Hexagonal CmI3 from first principles

CmI3 was derived from CmCl3 (P63/m) by replacing Cl by I.

PBEsol: plane-wave DFT (our DFT code), gave the structure
HSE06: hybrid DFT (VASP), at the PBEsol geometry

Computing times, on virtual CPUs of a shared AMD EPYC server
Method | k-points | One run
PBEsol (our DFT code) | 4×4×6 | 2.4 min on 1 CPU
r2SCAN (our DFT code) | 4×4×6 | 56 s on 2 CPUs
TASK (VASP) | 4×4×6 | not given
HISS (our DFT code) | 2×2×4 | 75 s on 12 CPUs
HSE06 (VASP) | 2×2×3 | not given
One run is the wall time to compute the 8-atom cell from scratch, at fixed geometry with those k-points, plus any analysis of its bands, orbitals and charges, which differs between methods. Semilocal runs correct the energies, forces and stresses of HISS (our DFT code) for a coarse k-mesh, and a single run's time leaves them out.

Spin-orbit coupling is left out of the properties listed below, though the crystal holds I. The formation energy's elemental references include fcc Cm and the I2 molecule. Spin-orbit coupling is strong in a 5f shell, and a method leaves it out unless its name or settings say otherwise. Spin-orbit coupling splits 5f bands by about 1 eV, so the gaps, masses and densities of states of a method without it are rough. PBEsol: Without a Hubbard U, the 5f levels lie too near the Fermi level, and PBEsol's volumes for magnetic 5f compounds are typically 4 to 5% below the measured ones. HSE06: A partly filled 5f shell can settle in one of several states, which need not be the lowest, nor the same in every cell. Bulk CmI3 was computed with parallel spins. At its relaxed geometry under PBEsol, the lower of two antiparallel starts ends within 15 meV per magnetic atom, so the true order is left open.

Method | Band gap (eV) | Formation energy (eV/atom) | Spin moment per atom (μB) | Volume per atom (Å³)
PBEsol | 1.32 | −1.549 | 1.75 | 37.54
HSE06 | 2.64 | n/a | 1.75 | n/a

In PBEsol the valence edge is mainly I p; the conduction edge is mainly Cm f. In VASP, PBEsol gives a band gap of 1.54 eV. r2SCAN in our DFT code disagrees on the volume per atom, giving 45.86 Å³. The hybrid HSE06 in our DFT code has no result, as it relaxes the crystal to another structure.

At 0 K, PBEsol finds it unstable against strain.

The crystal is hexagonal, P63/m (No. 176), with a = 9.065 Å, c = 4.220 Å. Its sites are I 6h (0.2944, 0.3960, 1/4); Cm 2d (2/3, 1/3, 1/4).